Relaxed structures: In4N3P

In In4N3P, one N atom in 12 (site 2 of 3) was replaced by C, S or As. All runs used one cell of 32 atoms, in which the atoms and the lattice relaxed.

In4N3P (Pm), relaxed in r2SCAN+D3(BJ)-ATM:
{"group": "Pm", "cell": {"a": 5.996, "b": 3.671, "c": 6.417, "beta": 90.52}, "sites": [["In", "1a", 0.4845, 0, 0.3311], ["In", "1a", 0.981, 0, 0.6348], ["In", "1b", 0.5472, 0.5, 0.8332], ["In", "1b", 0.9803, 0.5, 0.1979], ["N", "1a", 0.1179, 0, 0.3298], ["N", "1a", 0.6221, 0, 0.6538], ["N", "1b", 0.6161, 0.5, 0.1772], ["P", "1b", 0.131, 0.5, 0.8422]]}

In4N3P (Pm), relaxed in HISS:
{"group": "Pm", "cell": {"a": 5.938, "b": 3.66, "c": 6.353, "beta": 90.56}, "sites": [["In", "1a", 0.4846, 0, 0.3317], ["In", "1a", 0.9814, 0, 0.6355], ["In", "1b", 0.5456, 0.5, 0.8331], ["In", "1b", 0.9824, 0.5, 0.1969], ["N", "1a", 0.1174, 0, 0.3295], ["N", "1a", 0.622, 0, 0.655], ["N", "1b", 0.6169, 0.5, 0.1784], ["P", "1b", 0.1296, 0.5, 0.8399]]}

C substituting for N (site 2 of 3) in In4N3P (Pm), 1 in 12, spin-polarized, relaxed in r2SCAN:
32
Lattice="-6.0296 0 -6.4844 6.0856 0 -6.5369 -6.0576 -7.2368 0.0262" pbc="T T T"
N -2.292 -1.823 -11.881
In -3.086 -3.628 -10.858
C 0.774 0 -10.872
In -6.161 -3.663 -8.912
In -0.103 -3.574 -8.938
In -0.119 0 -8.944
N -2.25 -3.613 -8.77
N 3.859 0 -8.775
N -2.275 0 -8.737
In -2.7 -5.432 -7.58
In -2.715 -1.811 -7.555
In 3.358 -1.805 -7.607
P -5.22 -5.45 -7.474
In -8.772 -5.425 -7.529
P -5.23 -1.87 -7.508
P 0.837 -1.786 -7.5
N -2.32 -5.413 -5.37
N -2.271 -1.815 -5.359
N -8.328 -5.422 -5.333
In -6.157 -5.43 -5.183
In -0.117 -5.446 -5.231
In -6.175 -1.79 -5.204
In -0.099 -1.807 -5.209
N 0.736 -3.618 -4.36
In 2.964 0 -4.364
N -5.322 -3.619 -4.334
In -3.114 -3.609 -4.348
In -3.119 0 -4.326
N 0.75 0 -4.334
In -0.079 0 -2.374
N -2.278 -3.624 -2.259
P -5.258 -5.366 -0.997

C substituting for N (site 2 of 3) in In4N3P (Pm), 1 in 12, spin-polarized, relaxed in PBEsol:
32
Lattice="-6.0094 0 -6.4612 6.0731 0 -6.5209 -6.0412 -7.2017 0.0298" pbc="T T T"
N -2.28 -1.814 -11.846
In -3.073 -3.61 -10.826
C 0.78 0 -10.84
In -6.138 -3.649 -8.881
In -0.097 -3.553 -8.911
In -0.115 0 -8.919
N 3.855 0 -8.756
N -2.24 -3.594 -8.745
N -2.265 0 -8.713
In -2.683 -5.405 -7.558
In 3.358 -1.796 -7.588
In -8.743 -5.399 -7.501
P -5.208 -1.865 -7.474
In -2.702 -1.803 -7.531
P 0.845 -1.773 -7.471
P -5.196 -5.428 -7.441
N -2.312 -5.387 -5.354
N -8.305 -5.397 -5.312
N -2.264 -1.804 -5.342
In -6.141 -5.403 -5.162
In -0.118 -5.422 -5.213
In -6.159 -1.78 -5.183
In -0.1 -1.798 -5.192
In 2.956 0 -4.356
N -5.303 -3.599 -4.319
In -3.105 -3.592 -4.335
N 0.738 -3.602 -4.349
In -3.111 0 -4.312
N 0.752 0 -4.321
In -0.074 0 -2.364
N -2.272 -3.607 -2.254
P -5.24 -5.336 -0.983

C substituting for N (site 2 of 3) in In4N3P (Pm), 1 in 12, spin-polarized, relaxed in r2SCAN+D3(BJ)-ATM:
32
Lattice="-6.0125 0 -6.4669 6.072 0 -6.5226 -6.0422 -7.2143 0.0279" pbc="T T T"
N -2.284 -1.818 -11.852
In -3.076 -3.617 -10.832
C 0.776 0 -10.847
In -6.143 -3.653 -8.888
In -0.1 -3.561 -8.916
In -0.116 0 -8.922
N 3.852 0 -8.757
N -2.243 -3.601 -8.749
N -2.269 0 -8.716
In -2.689 -5.415 -7.562
In 3.353 -1.8 -7.589
In -8.747 -5.409 -7.507
P -5.203 -5.435 -7.452
P -5.213 -1.867 -7.486
In -2.705 -1.806 -7.535
P 0.839 -1.779 -7.479
N -2.314 -5.396 -5.357
N -8.306 -5.406 -5.318
N -2.264 -1.808 -5.345
In -6.14 -5.414 -5.168
In -0.117 -5.43 -5.218
In -6.159 -1.785 -5.191
In -0.098 -1.801 -5.196
N 0.736 -3.607 -4.35
In 2.957 0 -4.355
N -5.306 -3.607 -4.322
In -3.106 -3.598 -4.337
In -3.11 0 -4.315
N 0.751 0 -4.323
In -0.076 0 -2.366
N -2.273 -3.613 -2.255
P -5.243 -5.348 -0.991

S substituting for N (site 2 of 3) in In4N3P (Pm), 1 in 12, relaxed in r2SCAN:
32
Lattice="-6.1124 0 -6.4434 6.14 0 -6.4681 -6.1262 -7.4763 0.0124" pbc="T T T"
N -2.399 -1.906 -11.779
In -3.154 -3.77 -10.75
S 0.77 0 -10.839
In -6.273 -3.738 -8.819
In -0.146 -3.739 -8.831
N -2.306 -3.746 -8.683
N 3.913 0 -8.661
N -2.372 0 -8.631
In -0.243 0 -8.565
In -2.788 -5.618 -7.561
In 3.338 -1.858 -7.573
In -8.901 -5.57 -7.487
P -5.308 -5.569 -7.486
P -5.296 -1.918 -7.494
In -2.775 -1.906 -7.5
P 0.818 -1.908 -7.499
N -8.379 -5.579 -5.296
N -2.413 -5.571 -5.324
In -0.27 -5.316 -5.314
In -6.397 -2.16 -5.301
N -2.252 -1.897 -5.308
In -6.164 -5.634 -5.159
In -0.038 -1.842 -5.171
N -5.391 -3.778 -4.309
In -3.168 -3.707 -4.294
N 0.735 -3.698 -4.322
In -2.785 0 -4.316
N 0.759 0 -4.295
In 3.003 0 -4.311
In -0.051 0 -2.292
N -2.32 -3.73 -2.227
P -5.31 -5.559 -1.038

S substituting for N (site 2 of 3) in In4N3P (Pm), 1 in 12, relaxed in PBEsol:
32
Lattice="-6.0912 0 -6.419 6.1199 0 -6.4447 -6.1055 -7.4475 0.0129" pbc="T T T"
N -2.397 -1.898 -11.735
S 0.769 0 -10.809
In -3.144 -3.756 -10.711
In -6.251 -3.719 -8.784
In -0.145 -3.728 -8.797
N -2.3 -3.732 -8.651
N -2.366 0 -8.601
N 3.9 0 -8.628
In -0.238 0 -8.54
In -2.776 -5.596 -7.532
In -8.864 -5.55 -7.459
P -5.287 -5.545 -7.458
P -5.271 -1.909 -7.46
In -2.758 -1.898 -7.471
P 0.818 -1.902 -7.471
In 3.33 -1.852 -7.545
N -8.352 -5.557 -5.274
N -2.411 -5.55 -5.303
In -0.273 -5.296 -5.292
In -6.379 -2.151 -5.279
N -2.246 -1.891 -5.287
In -0.04 -1.834 -5.153
In -6.146 -5.614 -5.14
N -5.371 -3.765 -4.294
In -3.159 -3.692 -4.279
N 0.735 -3.683 -4.307
In -2.779 0 -4.299
N 0.759 0 -4.28
In 2.992 0 -4.296
In -0.05 0 -2.281
N -2.314 -3.716 -2.219
P -5.285 -5.538 -1.028

S substituting for N (site 2 of 3) in In4N3P (Pm), 1 in 12, relaxed in r2SCAN+D3(BJ)-ATM:
32
Lattice="-6.096 0 -6.4242 6.1248 0 -6.4501 -6.1104 -7.4545 0.013" pbc="T T T"
N -2.395 -1.899 -11.744
S 0.771 0 -10.811
In -3.146 -3.759 -10.719
In -6.256 -3.726 -8.793
In -0.146 -3.729 -8.806
N -2.301 -3.736 -8.658
N -2.367 0 -8.607
N 3.903 0 -8.637
In -0.241 0 -8.542
In 3.331 -1.852 -7.551
In -8.875 -5.554 -7.465
P -5.292 -5.552 -7.464
In -2.779 -5.602 -7.538
P -5.279 -1.912 -7.47
In -2.765 -1.9 -7.478
P 0.818 -1.903 -7.477
N -8.357 -5.562 -5.279
N -2.409 -5.555 -5.307
In -0.271 -5.301 -5.297
In -6.382 -2.153 -5.284
N -2.246 -1.893 -5.292
In -0.038 -1.837 -5.157
In -6.148 -5.618 -5.144
N -5.375 -3.767 -4.297
In -3.16 -3.695 -4.282
N 0.735 -3.688 -4.31
In -2.778 0 -4.304
N 0.758 0 -4.283
In 2.995 0 -4.3
In -0.05 0 -2.283
N -2.315 -3.719 -2.221
P -5.293 -5.542 -1.033

S substituting for N (site 2 of 3) in In4N3P (Pm), 1 in 12, relaxed in HSE06:
32
Lattice="-6.1019 0 -6.4324 6.1236 0 -6.4515 -6.1128 -7.4581 0.0096" pbc="T T T"
N -2.397 -1.9 -11.75
S 0.765 0 -10.824
In -3.152 -3.759 -10.724
In -6.265 -3.726 -8.807
In -0.152 -3.732 -8.817
N -2.302 -3.74 -8.662
N -2.363 0 -8.607
In -0.242 0 -8.556
N 3.9 0 -8.638
In -8.882 -5.555 -7.475
P -5.304 -5.553 -7.477
In -2.786 -5.605 -7.54
P -5.285 -1.913 -7.486
In -2.769 -1.903 -7.484
P 0.808 -1.905 -7.486
In 3.327 -1.853 -7.55
N -8.364 -5.569 -5.287
N -2.408 -5.558 -5.308
In -0.272 -5.301 -5.307
In -6.385 -2.157 -5.297
N -2.251 -1.89 -5.296
In -6.154 -5.62 -5.152
In -0.041 -1.838 -5.161
N -5.384 -3.769 -4.305
In -3.163 -3.699 -4.282
N 0.729 -3.689 -4.315
In -2.779 0 -4.303
N 0.749 0 -4.286
In 2.991 0 -4.292
In -0.057 0 -2.288
N -2.313 -3.718 -2.22
P -5.296 -5.545 -1.044

As substituting for N (site 2 of 3) in In4N3P (Pm), 1 in 12, relaxed in r2SCAN:
32
Lattice="-6.1056 0 -6.4755 6.1261 0 -6.494 -6.1159 -7.4652 0.0093" pbc="T T T"
N -2.428 -1.921 -11.849
As 0.764 0 -10.911
In -3.168 -3.773 -10.807
In -6.264 -3.78 -8.885
In -0.148 -3.685 -8.894
N -2.311 -3.734 -8.73
N 3.944 0 -8.682
N -2.4 0 -8.64
In -0.248 0 -8.621
In -2.798 -5.611 -7.603
P -5.303 -1.964 -7.563
In 3.318 -1.854 -7.612
In -8.907 -5.564 -7.504
P -5.31 -5.571 -7.488
In -2.791 -1.902 -7.514
P 0.805 -1.894 -7.497
N -2.438 -5.545 -5.364
N -8.337 -5.562 -5.322
In -0.27 -5.328 -5.35
In -6.386 -2.138 -5.34
N -2.221 -1.903 -5.332
In -6.134 -5.624 -5.168
In -0.018 -1.841 -5.177
N -5.387 -3.77 -4.338
In -3.178 -3.692 -4.322
N 0.729 -3.695 -4.347
In -2.803 0 -4.318
N 0.77 0 -4.296
In 3.01 0 -4.322
In -0.008 0 -2.28
N -2.321 -3.731 -2.245
P -5.314 -5.501 -1.078

As substituting for N (site 2 of 3) in In4N3P (Pm), 1 in 12, relaxed in PBEsol:
32
Lattice="-6.0888 0 -6.4511 6.1103 0 -6.4707 -6.0996 -7.436 0.0098" pbc="T T T"
N -2.428 -1.913 -11.805
As 0.766 0 -10.886
In -3.162 -3.761 -10.768
In -6.249 -3.764 -8.852
In -0.15 -3.672 -8.862
N -2.306 -3.719 -8.698
N -2.395 0 -8.609
In -0.246 0 -8.598
N 3.937 0 -8.649
In -2.788 -5.589 -7.576
In 3.311 -1.847 -7.586
In -8.877 -5.543 -7.474
P -5.293 -5.549 -7.46
P -5.283 -1.961 -7.528
In -2.777 -1.893 -7.484
P 0.806 -1.887 -7.47
N -8.314 -5.539 -5.301
N -2.438 -5.523 -5.344
In -0.279 -5.302 -5.33
In -6.378 -2.134 -5.32
N -2.214 -1.896 -5.311
In -0.018 -1.832 -5.157
In -6.117 -5.604 -5.147
N -5.371 -3.756 -4.322
In -3.172 -3.675 -4.307
N 0.729 -3.68 -4.332
In -2.792 0 -4.299
N 0.772 0 -4.278
In 3.002 0 -4.307
In -0.003 0 -2.266
N -2.317 -3.717 -2.238
P -5.294 -5.475 -1.067

As substituting for N (site 2 of 3) in In4N3P (Pm), 1 in 12, relaxed in r2SCAN+D3(BJ)-ATM:
32
Lattice="-6.0897 0 -6.4567 6.1108 0 -6.4758 -6.1003 -7.4442 0.0095" pbc="T T T"
N -2.424 -1.915 -11.814
As 0.764 0 -10.884
In -3.161 -3.764 -10.776
In -6.249 -3.77 -8.859
In -0.149 -3.674 -8.869
N -2.306 -3.724 -8.705
N 3.935 0 -8.657
N -2.396 0 -8.616
In -0.247 0 -8.6
In -2.79 -5.595 -7.581
In 3.31 -1.849 -7.591
P -5.296 -5.556 -7.466
In -8.882 -5.548 -7.481
P -5.287 -1.961 -7.54
In -2.781 -1.896 -7.491
P 0.805 -1.888 -7.476
N -8.315 -5.545 -5.306
N -2.435 -5.53 -5.348
In -0.273 -5.312 -5.335
In -6.373 -2.132 -5.326
N -2.215 -1.899 -5.316
In -6.117 -5.609 -5.152
In -0.017 -1.835 -5.162
N -5.372 -3.759 -4.326
In -3.171 -3.68 -4.31
N 0.728 -3.685 -4.335
In -2.794 0 -4.305
N 0.77 0 -4.283
In 3.003 0 -4.311
In -0.006 0 -2.271
N -2.317 -3.721 -2.239
P -5.298 -5.483 -1.074

As substituting for N (site 2 of 3) in In4N3P (Pm), 1 in 12, relaxed in HSE06:
32
Lattice="-6.0904 0 -6.4615 6.111 0 -6.4801 -6.1007 -7.4491 0.0093" pbc="T T T"
N -2.42 -1.917 -11.824
As 0.763 0 -10.889
In -3.16 -3.764 -10.784
In -6.249 -3.768 -8.864
In -0.148 -3.681 -8.874
N -2.304 -3.726 -8.711
N 3.933 0 -8.663
N -2.391 0 -8.622
In -0.248 0 -8.604
In -2.79 -5.599 -7.587
In 3.31 -1.851 -7.597
In -8.884 -5.552 -7.489
P -5.298 -5.559 -7.473
P -5.291 -1.958 -7.544
In -2.783 -1.897 -7.498
P 0.803 -1.89 -7.483
N -2.43 -5.532 -5.353
N -8.317 -5.551 -5.312
In -0.27 -5.314 -5.336
In -6.371 -2.135 -5.326
N -2.216 -1.898 -5.321
In -6.119 -5.612 -5.158
In -0.018 -1.837 -5.167
N -5.376 -3.764 -4.326
In -3.171 -3.685 -4.313
N 0.725 -3.685 -4.336
In -2.793 0 -4.308
N 0.766 0 -4.287
In 3.002 0 -4.313
In -0.011 0 -2.276
N -2.314 -3.723 -2.24
P -5.301 -5.491 -1.073

As substituting for N (site 2 of 3) in In4N3P (Pm), 1 in 12, relaxed in HISS:
32
Lattice="-6.0473 0 -6.4137 6.071 0 -6.4353 -6.0592 -7.394 0.0108" pbc="T T T"
N -2.395 -1.901 -11.739
As 0.761 0 -10.8
In -3.136 -3.734 -10.707
In -6.205 -3.745 -8.801
In -0.146 -3.649 -8.812
N -2.285 -3.699 -8.649
N -2.373 0 -8.56
N 3.911 0 -8.604
In -0.246 0 -8.534
In -2.77 -5.558 -7.533
P -5.255 -1.947 -7.491
In 3.29 -1.836 -7.544
In -8.827 -5.51 -7.435
P -5.258 -5.517 -7.417
In -2.768 -1.884 -7.445
P 0.802 -1.877 -7.428
N -8.259 -5.51 -5.273
N -2.407 -5.493 -5.314
In -0.262 -5.279 -5.299
In -6.321 -2.115 -5.288
N -2.2 -1.884 -5.284
In -6.077 -5.57 -5.12
In -0.017 -1.824 -5.131
N -5.339 -3.736 -4.294
In -3.148 -3.66 -4.282
N 0.72 -3.658 -4.305
In -2.775 0 -4.278
N 0.76 0 -4.256
In 2.981 0 -4.284
In -0.008 0 -2.26
N -2.297 -3.695 -2.224
P -5.267 -5.447 -1.067
